Crystal record: Al12P6As3BiSb2 (P1)

This crystal was derived from In4P2AsSb (Cm; itself made from In2PAs by substitution) by replacing 33.3% of the Sb by Bi in an ordered pattern, then replacing In by Al.

How was it computed?
We optimised the atoms and lattice with plane-wave PBEsol in VASP. We then ran the hybrid HSEsol (VASP) on the result.

Computing times, on virtual CPUs of a shared server
Method | k-points | One run
PBEsol (VASP) | 3×3×2 | 4.5 min on 1 CPU
r2SCAN (VASP) | 3×3×2 | 8 min on 1 CPU
HSEsol (VASP) | 2×2×1 | 6.4 min on 2 CPUs
One run is the wall time to compute the 24-atom cell from scratch, at fixed geometry with those k-points, plus any analysis of its bands, orbitals and charges, which differs between methods.

Spin-orbit coupling is left out of the properties listed below, though the crystal holds Bi. The formation energy's elemental references include orthorhombic P.

Where are the atoms?
The crystal is triclinic (P1). Its primitive cell in fractional coordinates:
a, b, c = 8.074, 9.03, 9.016 Å; α, β, γ = 107.57°, 102.91°, 63.42°
P 0.7332 0.9614 0.8352
P 0.0646 0.6297 0.5006
P 0.3988 0.2959 0.1663
P 0.894 0.2872 0.167
P 0.2286 0.9524 0.8358
P 0.5627 0.6187 0.5015
As 0.1438 0.7904 0.1653
As 0.4777 0.4598 0.8324
As 0.8108 0.1253 0.4989
Al 0.1526 0.3534 0.317
Al 0.4885 0.0164 0.987
Al 0.8221 0.6829 0.6537
Al 0.6026 0.1658 0.6803
Al 0.9313 0.8325 0.3444
Al 0.2649 0.498 0.009
Al 0.3328 0.6683 0.6654
Al 0.6665 0.3347 0.3326
Al 0.0005 0.0008 0.0005
Al 0.7464 0.4839 0.0038
Al 0.0777 0.149 0.6729
Al 0.4151 0.811 0.3346
Bi 0.3118 0.1278 0.4983
Sb 0.6453 0.7944 0.1655
Sb 0.9777 0.4606 0.8319

What is known of its stability?
At 0 K, the machine-learned potential PET-OMat-S+D3(BJ) finds no imaginary vibration at the zone centre.

What does the calculation predict?
Band gap (eV): PBEsol gives 0.51, HSEsol gives 1.15
Formation energy (eV/atom): PBEsol gives −0.347
Volume per atom (Å³): PBEsol gives 23.22

In PBEsol the gap is indirect; the valence edge is mainly Sb p and Bi p. The tight-binding model GFN1-xTB has no result, as it failed a test of convergence.